Relaxed structures: Li2O

Biaxial strain was applied to Li2O in the (001) plane. Positive strain is tensile. The atoms and the rest of the lattice relaxed, so that the only stress is the imposed one.

Li2O (Fm-3m), relaxed in LDA (GPAW):
{"group": "Fm-3m", "cell": {"a": 4.558}, "sites": [["Li", "8c", 0.25, 0.25, 0.25], ["O", "4a", 0, 0, 0]]}

Li2O (Fm-3m), relaxed in PBE+D3 (CP2K):
{"group": "Fm-3m", "cell": {"a": 4.573}, "sites": [["Li", "8c", 0.25, 0.25, 0.25], ["O", "4a", 0, 0, 0]]}

Li2O (Fm-3m), -1% biaxial strain in the (001) plane, relaxed in PBEsol (ABINIT):
{"group": "I4/mmm", "cell": {"a": 3.204, "c": 4.586}, "sites": [["Li", "4d", 0, 0.5, 0.25], ["O", "2a", 0, 0, 0]]}

Li2O (Fm-3m), -1% biaxial strain in the (001) plane, relaxed in LDA (GPAW):
{"group": "I4/mmm", "cell": {"a": 3.191, "c": 4.571}, "sites": [["Li", "4d", 0, 0.5, 0.25], ["O", "2a", 0, 0, 0]]}

Li2O (Fm-3m), -1% biaxial strain in the (001) plane, relaxed in PBE+D3 (CP2K):
{"group": "I4/mmm", "cell": {"a": 3.201, "c": 4.58}, "sites": [["Li", "4d", 0, 0.5, 0.25], ["O", "2a", 0, 0, 0]]}

Li2O (Fm-3m), -2% biaxial strain in the (001) plane, relaxed in PBEsol (ABINIT):
{"group": "I4/mmm", "cell": {"a": 3.172, "c": 4.596}, "sites": [["Li", "4d", 0, 0.5, 0.25], ["O", "2a", 0, 0, 0]]}

Li2O (Fm-3m), -2% biaxial strain in the (001) plane, relaxed in LDA (GPAW):
{"group": "I4/mmm", "cell": {"a": 3.159, "c": 4.585}, "sites": [["Li", "4d", 0, 0.5, 0.25], ["O", "2a", 0, 0, 0]]}

Li2O (Fm-3m), -2% biaxial strain in the (001) plane, relaxed in PBE+D3 (CP2K):
{"group": "I4/mmm", "cell": {"a": 3.169, "c": 4.588}, "sites": [["Li", "4d", 0, 0.5, 0.25], ["O", "2a", 0, 0, 0]]}

Li2O (Fm-3m), -3% biaxial strain in the (001) plane, relaxed in PBEsol (ABINIT):
{"group": "I4/mmm", "cell": {"a": 3.139, "c": 4.607}, "sites": [["Li", "4d", 0, 0.5, 0.25], ["O", "2a", 0, 0, 0]]}

Li2O (Fm-3m), -3% biaxial strain in the (001) plane, relaxed in LDA (GPAW):
{"group": "I4/mmm", "cell": {"a": 3.127, "c": 4.6}, "sites": [["Li", "4d", 0, 0.5, 0.25], ["O", "2a", 0, 0, 0]]}

Li2O (Fm-3m), -3% biaxial strain in the (001) plane, relaxed in PBE+D3 (CP2K):
{"group": "I4/mmm", "cell": {"a": 3.136, "c": 4.597}, "sites": [["Li", "4d", 0, 0.5, 0.25], ["O", "2a", 0, 0, 0]]}

Li2O (Fm-3m), -3% biaxial strain in the (001) plane, other dimensions held, relaxed in PBEsol (ABINIT):
{"group": "I4/mmm", "cell": {"a": 3.139, "c": 4.577}, "sites": [["Li", "4d", 0, 0.5, 0.25], ["O", "2a", 0, 0, 0]]}

Li2O (Fm-3m), -3% biaxial strain in the (001) plane, other dimensions held, relaxed in LDA (GPAW):
{"group": "I4/mmm", "cell": {"a": 3.127, "c": 4.558}, "sites": [["Li", "4d", 0, 0.5, 0.25], ["O", "2a", 0, 0, 0]]}

Li2O (Fm-3m), -3% biaxial strain in the (001) plane, other dimensions held, relaxed in PBE+D3 (CP2K):
{"group": "I4/mmm", "cell": {"a": 3.136, "c": 4.573}, "sites": [["Li", "4d", 0, 0.5, 0.25], ["O", "2a", 0, 0, 0]]}
